Computed properties of TiNbNiAl5 (P2)

This crystal was derived from TiTaNiAl5 (P2; itself made from TaAl3 by substitution) by replacing Ta by Nb.

r2SCAN: meta-GGA DFT (VASP), gave the structure
HSE06: hybrid DFT (VASP), at the r2SCAN geometry
PET-OMat-S: machine-learned potential, relaxed for itself

Computing times, on virtual CPUs of a shared AMD EPYC server
Method | k-points | One run
r2SCAN (VASP) | 9×7×9 | not given
r2SCAN (GPAW) | 9×7×9 | 6.4 min on 8 CPUs
MS-PBEl (VASP) | 9×7×9 | not given
HSE06 (VASP) | 8×6×8 | not given
PET-OMat-S | n/a | under 1 s on 1 CPU
One run is the wall time to compute the 8-atom cell from scratch, at fixed geometry with those k-points, plus any analysis of its bands, orbitals and charges, which differs between methods. HSE06 (VASP) takes its exact exchange from every second k-point along each axis.

The properties listed below are for a state with no moment on Ni. HSE06 tends to make a metal's bands too wide and its moments too large, so a GGA is often nearer to measurement. The density of states is a broadened average over interpolated bands, and can be 20% or more from the value at the Fermi level itself.

The crystal is monoclinic (P2). Its primitive cell in extended XYZ format, in Å:
8
Lattice="4.9384 0 0.0055 0 5.3794 0 -2.0777 0 4.5353" pbc="T T T"
Al 1.43 5.34 2.27
Al 2.469 1.361 0.003
Al -1.039 1.342 2.268
Al 0 2.717 0
Al -1.039 4.03 2.268
Ti 0 5.358 0
Ni 2.469 4.069 0.003
Nb 1.43 2.681 2.27

Property | r2SCAN | HSE06 | PET-OMat-S
Formation energy (eV/atom) | −0.366 | n/a | −0.349
Volume per atom (Å³) | 15.07 | n/a | 15.35
Bulk modulus (GPa) | n/a | n/a | 120
Density of states at E_F (states/eV per atom) | 0.65 | 0.44 | n/a

It has no band gap in r2SCAN, and the states at the Fermi level are mainly Ti d, Ni d and Nb d. It has none in HSE06 either.

At 0 K, PET-OMat-S finds no imaginary vibration in a supercell of 64 atoms.